Relaxed structures: Y2Se3

Films of Y2Se3 were cut with (0001) or (10-11) faces. Each has the bulk's composition, and bare surfaces. The in-plane lattice was held at the bulk's, and all atoms relaxed.

Y2Se3 (R-3c), relaxed in HSE06 (VASP):
{"group": "R-3c", "cell": {"a": 7.169, "c": 19.339}, "sites": [["Se", "18e", 0, 0.3038, 0.75], ["Y", "12c", 0, 0, 0.1516]]}

The (0001) surface of Y2Se3 (R-3c), 9.6 Å film, relaxed in HSE06 (VASP):
15
Lattice="7.1694 0 0 -3.5847 6.2089 0 0 0 22.0304" pbc="T T F"
Se 2.39 0 7.76
Se -1.195 2.07 7.76
Se 2.39 4.139 7.76
Y 0 0 9.091
Y 3.585 2.07 9.091
Y 0 4.139 9.091
Se 4.78 0 11.015
Se 1.195 2.07 11.015
Se -2.39 4.139 11.015
Y 0 0 12.939
Y 3.585 2.07 12.939
Y 0 4.139 12.939
Se 2.39 0 14.271
Se -1.195 2.07 14.271
Se 2.39 4.139 14.271

The (0001) surface of Y2Se3 (R-3c), 9.6 Å film, relaxed in PBEsol (VASP):
15
Lattice="7.109 0 0 -3.5545 6.1565 0 0 0 22.0304" pbc="T T F"
Se 2.37 0 7.776
Se -1.185 2.052 7.776
Se 2.37 4.104 7.776
Y 0 0 9.12
Y 3.554 2.052 9.12
Y 0 4.104 9.12
Se 4.739 0 11.015
Se 1.185 2.052 11.015
Se -2.37 4.104 11.015
Y 0 0 12.911
Y 3.554 2.052 12.911
Y 0 4.104 12.911
Se 2.37 0 14.255
Se -1.185 2.052 14.255
Se 2.37 4.104 14.255

The (0001) surface of Y2Se3 (R-3c), 9.6 Å film, relaxed in r2SCAN (VASP):
15
Lattice="7.175 0 0 -3.5875 6.2137 0 0 0 22.0304" pbc="T T F"
Se 2.392 0 7.748
Se -1.196 2.071 7.748
Se 2.392 4.142 7.748
Y 0 0 9.087
Y 3.587 2.071 9.087
Y 0 4.142 9.087
Se 4.783 0 11.015
Se 1.196 2.071 11.015
Se -2.392 4.142 11.015
Y 0 0 12.943
Y 3.587 2.071 12.943
Y 0 4.142 12.943
Se 2.392 0 14.282
Se -1.196 2.071 14.282
Se 2.392 4.142 14.282

The (10-11) surface of Y2Se3 (R-3c), 8.8 Å film, relaxed in HSE06 (VASP):
15
Lattice="7.6609 -0.0018 0 -3.3533 6.3369 0 0 0 21.1486" pbc="T T F"
Se 4.313 0.92 7.47
Se 0.642 3.033 7.47
Se 4.631 5.144 7.47
Y 1.804 0.836 8.664
Y 5.794 2.947 8.664
Y 2.123 5.06 8.664
Se 6.879 0.897 10.574
Se 3.208 3.01 10.574
Se -0.464 5.123 10.574
Y 1.805 0.836 12.485
Y 5.794 2.947 12.485
Y 2.123 5.06 12.485
Se 4.313 0.92 13.679
Se 0.642 3.033 13.679
Se 4.632 5.144 13.679

The (10-11) surface of Y2Se3 (R-3c), 8.8 Å film, relaxed in PBEsol (VASP):
15
Lattice="7.5997 0 0 -3.325 6.2834 0 0 0 21.1486" pbc="T T F"
Se 4.276 0.919 7.494
Se 0.634 3.014 7.494
Se 4.592 5.108 7.494
Y 1.788 0.832 8.698
Y 5.747 2.927 8.698
Y 2.105 5.021 8.698
Se 6.833 0.874 10.574
Se 3.192 2.969 10.574
Se -0.45 5.063 10.574
Y 1.789 0.833 12.451
Y 5.747 2.927 12.451
Y 2.106 5.022 12.451
Se 4.276 0.92 13.655
Se 0.635 3.014 13.655
Se 4.593 5.108 13.655

The (10-11) surface of Y2Se3 (R-3c), 8.8 Å film, relaxed in r2SCAN (VASP):
15
Lattice="7.6846 0.0077 0 -3.3559 6.3418 0 0 0 21.1486" pbc="T T F"
Se 4.327 0.928 7.461
Se 0.647 3.04 7.461
Se 4.651 5.159 7.461
Y 1.812 0.838 8.659
Y 5.816 2.957 8.659
Y 2.136 5.068 8.659
Se 6.902 0.906 10.574
Se 3.221 3.018 10.574
Se -0.459 5.129 10.574
Y 1.812 0.838 12.49
Y 5.817 2.957 12.49
Y 2.137 5.069 12.49
Se 4.327 0.929 13.688
Se 0.647 3.04 13.688
Se 4.652 5.159 13.688
